Relaxed structures: ScNbO4

In ScNbO4, a fraction x of the Sc atoms was replaced by Al. Every composition used one cell of 12 atoms with 2 of these sites, and the atoms and the lattice relaxed.

ScAlNb2O8 (P2), relaxed in PBEsol (VASP):
{"group": "P2", "cell": {"a": 4.662, "b": 5.577, "c": 4.973, "beta": 90.23}, "sites": [["Al", "1a", 0, 0.8338, 0], ["Nb", "1c", 0.5, 0.3217, 0], ["Nb", "1d", 0.5, 0.6896, 0.5], ["O", "2e", 0.2249, 0.8756, 0.6827], ["O", "2e", 0.2328, 0.1033, 0.1519], ["O", "2e", 0.2623, 0.6187, 0.1729], ["O", "2e", 0.2895, 0.3943, 0.6745], ["Sc", "1b", 0, 0.1712, 0.5]]}
